Relaxed structures from a DFT study of Fe on In's site in In2O3 (Ia-3); S6-symmetric In site, neutral

They can include metastable forms, forms that only their symmetry keeps from distorting, and reference structures, such as a clean host or a free molecule. Many lattices were held, and may come from another functional.

A supercell with the defect (1 Fe, 31 In and 48 O atoms, net moment 5 μB), relaxed in r2SCAN:
80
Lattice="0 0 -10.1756 0 10.1756 0 10.1756 0 0" pbc="T T T"
In 7.664 2.167 -10.157
In 2.53 2.872 -10.167
O 8.817 8.876 -9.295
O 3.682 1.352 -9.208
O 6.526 3.736 -9.205
O 1.427 6.457 -9.212
O 9.295 1.358 -8.876
O 0.968 3.683 -8.824
O 8.834 6.084 -8.755
O 6.063 6.523 -8.838
O 4.092 8.755 -8.834
O 1.299 9.295 -8.818
O 6.457 0.964 -8.749
O 3.74 4.118 -8.749
In 5.098 2.547 -7.975
In 0.019 7.664 -8.009
In 8.009 10.157 -7.664
In 2.872 0.009 -7.646
In 2.201 5.098 -7.629
In 7.294 5.094 -7.637
In 0.009 2.53 -7.303
In 5.082 7.637 -7.294
O 1.351 0.968 -6.493
O 8.837 4.112 -6.523
O 3.744 6.064 -6.512
O 9.212 8.749 -6.457
O 6.44 9.205 -6.527
O 4.118 1.427 -6.435
O 6.064 3.664 -6.431
O 0.971 6.526 -6.44
O 8.754 1.341 -6.084
O 1.427 3.74 -6.058
O 6.512 6.431 -6.064
O 3.653 8.838 -6.063
In 0 0 -5.088
In 5.088 0 -5.088
In 2.547 2.201 -5.078
In 7.637 2.881 -5.094
In 0 5.088 -5.088
In 5.088 5.088 -5.088
In 2.539 7.294 -5.082
In 7.629 7.975 -5.098
O 6.523 1.338 -4.112
O 3.663 3.745 -4.112
O 8.749 6.435 -4.118
O 1.421 8.834 -4.092
O 0.964 1.427 -3.718
O 9.205 3.649 -3.736
O 6.431 4.112 -3.664
O 1.338 6.063 -3.653
O 4.112 6.512 -3.745
O 6.058 8.749 -3.74
O 8.824 9.208 -3.683
O 3.736 0.971 -3.649
In 5.094 2.539 -2.881
In 10.167 7.646 -2.872
In 2.167 0.019 -2.512
In 2.881 5.082 -2.539
In 7.975 5.077 -2.547
In 7.303 10.167 -2.53
In 10.157 2.512 -2.167
In 5.077 7.629 -2.201
O 8.876 0.88 -1.358
O 1.341 4.092 -1.421
O 6.435 6.058 -1.427
O 9.208 6.493 -1.352
O 3.718 9.212 -1.427
O 6.084 1.421 -1.341
O 4.112 3.653 -1.338
O 0.88 8.818 -1.299
O 8.749 3.718 -0.964
O 3.649 6.44 -0.971
O 6.493 8.824 -0.968
O 1.358 1.299 -0.88
Fe 0 0 0
In 5.088 0 0
In 0 5.088 0
In 5.088 5.088 0
In 7.646 7.303 -0.009
In 2.512 8.009 -0.019

A supercell with the defect (1 Fe, 63 In and 96 O atoms, net moment 5 μB), relaxed in r2SCAN:
160
Lattice="-10.1756 -10.1756 0 -10.1756 0 -10.1756 0 -10.1756 -10.1756" pbc="T T T"
O -11.532 -11.475 -19.468
O -14.285 -13.829 -19.012
O -16.611 -16.236 -18.926
In -13.058 -15.256 -17.811
In -12.343 -10.195 -17.84
In -15.261 -12.718 -17.465
In -10.169 -7.648 -17.481
O -16.608 -14.288 -16.688
O -13.908 -11.145 -16.7
O -8.827 -9.208 -16.68
O -16.236 -18.926 -16.611
O -14.288 -16.688 -16.608
O -11.14 -11.604 -16.632
O -11.601 -8.835 -16.259
O -18.926 -16.611 -16.236
O -13.838 -13.92 -16.235
In -12.718 -17.465 -15.261
In -15.265 -15.265 -15.265
In -17.811 -13.058 -15.255
In -12.719 -12.376 -15.272
In -10.177 -10.175 -15.268
In -7.629 -7.974 -15.262
O -13.829 -19.012 -14.285
O -16.688 -16.608 -14.288
O -11.603 -13.92 -14.295
O -8.754 -11.521 -14.293
O -13.837 -8.833 -14.296
O -11.145 -16.7 -13.909
O -16.235 -13.838 -13.92
O -14.295 -11.603 -13.92
O -9.206 -8.751 -13.917
O -11.147 -6.517 -13.922
O -13.92 -16.235 -13.838
O -19.012 -14.285 -13.829
O -8.833 -14.296 -13.837
O -11.523 -11.147 -13.849
O -6.429 -9.204 -13.834
In -15.256 -17.811 -13.058
In -10.178 -12.722 -13.065
In -17.465 -15.261 -12.718
In -12.376 -15.273 -12.72
In -13.065 -10.178 -12.722
In -7.977 -10.176 -12.72
In -2.87 -10.183 -12.703
In -12.377 -5.089 -12.723
In -15.272 -12.72 -12.376
In -5.089 -12.723 -12.377
In -10.175 -7.631 -12.375
In -10.195 -17.84 -12.343
O -8.835 -16.259 -11.601
O -13.92 -14.295 -11.603
O -16.632 -11.141 -11.604
O -6.434 -11.145 -11.6
O -11.521 -9.209 -11.604
O -8.83 -6.058 -11.597
O -11.475 -19.468 -11.532
O -11.147 -13.849 -11.523
O -9.208 -11.603 -11.521
O -19.468 -11.531 -11.475
O -14.293 -8.754 -11.521
O -4.092 -8.75 -11.516
O -6.056 -6.515 -11.518
O -11.143 -3.671 -11.524
O -11.604 -16.632 -11.141
O -16.7 -13.909 -11.145
O -6.517 -13.922 -11.147
O -13.849 -11.523 -11.147
O -3.671 -11.524 -11.143
O -8.748 -8.83 -11.143
O -11.6 -6.434 -11.145
In -7.648 -17.481 -10.168
In -10.175 -15.268 -10.177
In -12.722 -13.065 -10.178
In -7.631 -12.375 -10.175
In -17.84 -12.343 -10.195
In -15.268 -10.177 -10.175
In -10.176 -10.176 -10.176
In -5.084 -10.174 -10.177
In -12.72 -7.977 -10.176
In -2.511 -8.008 -10.156
In -7.629 -7.286 -10.174
In -10.177 -5.084 -10.174
In -5.088 -5.088 -10.176
In -12.703 -2.87 -10.183
O -8.751 -13.917 -9.206
O -11.603 -11.521 -9.209
O -16.68 -8.827 -9.208
O -6.502 -8.829 -9.204
O -13.834 -6.429 -9.204
O -3.652 -6.443 -9.206
O -8.747 -3.72 -9.211
O -0.884 -8.82 -8.876
O -9.208 -16.68 -8.827
O -11.521 -14.293 -8.754
O -14.296 -13.836 -8.833
O -16.259 -11.601 -8.835
O -6.058 -11.598 -8.83
O -13.917 -9.206 -8.751
O -11.143 -8.748 -8.831
O -9.204 -6.502 -8.828
O -8.876 -0.884 -8.819
O -8.83 -11.143 -8.748
O -3.72 -9.211 -8.747
O -6.431 -6.056 -8.749
O -11.516 -4.092 -8.75
In -10.176 -12.72 -7.977
In -15.262 -7.629 -7.974
In -5.079 -7.632 -7.975
In -10.156 -2.511 -8.008
In -7.974 -15.262 -7.629
In -17.481 -10.168 -7.648
In -12.375 -10.175 -7.631
In -7.286 -10.174 -7.629
In -7.976 -5.079 -7.632
In -2.887 -5.09 -7.634
In -10.174 -7.629 -7.286
In -5.096 -2.541 -7.293
O -13.922 -11.147 -6.517
O -8.829 -9.204 -6.502
O -11.518 -6.056 -6.515
O -1.339 -6.066 -6.522
O -6.431 -4.116 -6.514
O -9.204 -13.834 -6.429
O -11.145 -11.6 -6.434
O -6.056 -8.749 -6.432
O -4.116 -6.513 -6.431
O -9.206 -3.652 -6.443
O -6.515 -11.518 -6.056
O -11.597 -8.831 -6.058
O -8.748 -6.431 -6.056
O -3.663 -3.743 -6.063
O -6.522 -1.34 -6.066
In -12.723 -12.377 -5.089
In -10.174 -10.177 -5.084
In -5.088 -10.176 -5.088
In -7.632 -7.976 -5.079
In -2.54 -7.293 -5.096
In -10.176 -5.088 -5.088
In -5.087 -5.087 -5.087
In 0 -5.088 -5.088
In -7.634 -2.887 -5.09
In -5.088 0 -5.088
O -8.75 -11.516 -4.092
O -6.513 -6.431 -4.116
O -1.426 -3.741 -4.116
O -11.524 -11.143 -3.671
O -6.443 -9.206 -3.652
O -9.211 -8.747 -3.72
O -3.743 -6.063 -3.663
O -6.063 -3.664 -3.743
O -4.116 -1.425 -3.74
In -10.183 -12.703 -2.87
In -5.09 -7.634 -2.887
In -8.008 -10.156 -2.511
In -7.293 -5.096 -2.54
O -3.741 -4.116 -1.425
O -6.066 -6.523 -1.34
O -8.819 -8.876 -0.884
In -5.088 -5.088 0
Fe 0 0 0

A supercell with the defect (1 Fe, 31 In and 48 O atoms, net moment 5 μB), relaxed in HSE06:
80
Lattice="0 0 -10.1514 0 10.1514 0 10.1514 0 0" pbc="T T T"
In 7.644 2.161 -10.134
In 2.524 2.868 -10.142
O 8.795 8.853 -9.268
O 3.675 1.349 -9.184
O 6.51 3.726 -9.181
O 1.422 6.442 -9.188
O 9.268 1.356 -8.853
O 0.967 3.675 -8.802
O 6.05 6.506 -8.815
O 4.082 8.736 -8.811
O 1.299 9.268 -8.795
O 6.442 0.963 -8.729
O 3.731 4.107 -8.729
O 8.811 6.07 -8.736
In 5.086 2.541 -7.957
In 0.017 7.644 -7.99
In 2.868 0.009 -7.627
In 2.194 5.086 -7.61
In 7.275 5.082 -7.618
In 7.99 10.134 -7.644
In 0.009 2.524 -7.284
In 5.07 7.618 -7.275
O 1.349 0.967 -6.477
O 8.815 4.101 -6.506
O 3.735 6.051 -6.496
O 6.425 9.181 -6.51
O 4.107 1.422 -6.42
O 6.051 3.656 -6.417
O 0.971 6.51 -6.425
O 9.188 8.729 -6.442
O 8.736 1.34 -6.07
O 6.496 6.417 -6.051
O 3.645 8.815 -6.05
O 1.422 3.731 -6.044
In 0 0 -5.076
In 5.076 0 -5.076
In 2.541 2.194 -5.065
In 7.618 2.876 -5.081
In 0 5.076 -5.076
In 5.076 5.076 -5.076
In 2.533 7.275 -5.07
In 7.61 7.957 -5.086
O 6.506 1.336 -4.101
O 3.656 3.735 -4.101
O 8.729 6.42 -4.107
O 1.416 8.811 -4.081
O 0.963 1.422 -3.709
O 9.181 3.642 -3.726
O 6.417 4.101 -3.656
O 4.101 6.496 -3.735
O 6.044 8.729 -3.731
O 8.802 9.184 -3.675
O 3.726 0.971 -3.642
O 1.336 6.05 -3.645
In 5.081 2.533 -2.876
In 10.142 7.627 -2.868
In 2.161 0.017 -2.507
In 2.876 5.07 -2.533
In 7.957 5.065 -2.541
In 7.284 10.142 -2.524
In 10.134 2.507 -2.161
In 5.065 7.61 -2.194
O 8.853 0.883 -1.356
O 1.34 4.081 -1.416
O 6.42 6.044 -1.422
O 3.709 9.188 -1.422
O 6.07 1.416 -1.34
O 4.101 3.645 -1.336
O 9.184 6.477 -1.349
O 0.883 8.795 -1.299
O 8.729 3.709 -0.963
O 3.642 6.425 -0.971
O 6.477 8.802 -0.967
O 1.356 1.299 -0.883
Fe 0 0 0
In 5.076 0 0
In 0 5.076 0
In 5.076 5.076 0
In 7.627 7.284 -0.009
In 2.507 7.99 -0.017

A supercell with the defect (1 Fe, 31 In and 48 O atoms, net moment 5 μB), relaxed in PBEsol:
80
Lattice="0 0 -10.1698 0 10.1698 0 10.1698 0 0" pbc="T T T"
In 7.66 2.163 -10.15
In 2.528 2.872 -10.162
O 8.814 8.873 -9.291
O 3.682 1.351 -9.201
O 6.521 3.733 -9.199
O 1.425 6.454 -9.206
O 9.291 1.356 -8.873
O 0.968 3.682 -8.819
O 8.83 6.081 -8.751
O 6.061 6.517 -8.832
O 4.089 8.751 -8.83
O 1.297 9.291 -8.814
O 6.454 0.964 -8.745
O 3.738 4.114 -8.746
In 5.095 2.546 -7.972
In 0.02 7.66 -8.006
In 8.006 10.15 -7.66
In 2.872 0.008 -7.641
In 2.198 5.095 -7.624
In 7.288 5.09 -7.632
In 0.008 2.528 -7.297
In 5.08 7.632 -7.288
O 1.351 0.969 -6.488
O 8.832 4.108 -6.517
O 3.742 6.061 -6.507
O 9.206 8.745 -6.454
O 6.437 9.199 -6.521
O 4.114 1.424 -6.432
O 6.061 3.663 -6.427
O 0.971 6.521 -6.437
O 8.751 1.34 -6.081
O 1.424 3.738 -6.056
O 6.507 6.427 -6.061
O 3.653 8.832 -6.061
In 0 0 -5.085
In 5.085 0 -5.085
In 2.546 2.198 -5.075
In 7.632 2.882 -5.09
In 0 5.085 -5.085
In 5.085 5.085 -5.085
In 2.537 7.288 -5.08
In 7.624 7.972 -5.095
O 6.517 1.338 -4.108
O 3.663 3.742 -4.109
O 8.746 6.432 -4.114
O 1.419 8.83 -4.089
O 0.964 1.425 -3.716
O 9.199 3.649 -3.733
O 6.427 4.109 -3.663
O 1.338 6.061 -3.653
O 4.109 6.507 -3.742
O 6.056 8.746 -3.738
O 8.819 9.201 -3.682
O 3.733 0.971 -3.649
In 5.09 2.537 -2.882
In 10.162 7.641 -2.872
In 2.163 0.02 -2.51
In 2.882 5.08 -2.537
In 7.972 5.075 -2.546
In 7.297 10.162 -2.528
In 10.15 2.51 -2.163
In 5.075 7.624 -2.198
O 8.873 0.879 -1.356
O 1.34 4.089 -1.419
O 6.432 6.056 -1.424
O 9.201 6.488 -1.351
O 3.716 9.206 -1.425
O 6.081 1.419 -1.34
O 4.108 3.653 -1.338
O 0.879 8.814 -1.297
O 8.745 3.716 -0.964
O 3.649 6.437 -0.971
O 6.488 8.819 -0.968
O 1.356 1.297 -0.879
Fe 0 0 0
In 5.085 0 0
In 0 5.085 0
In 5.085 5.085 0
In 7.641 7.297 -0.008
In 2.51 8.006 -0.019
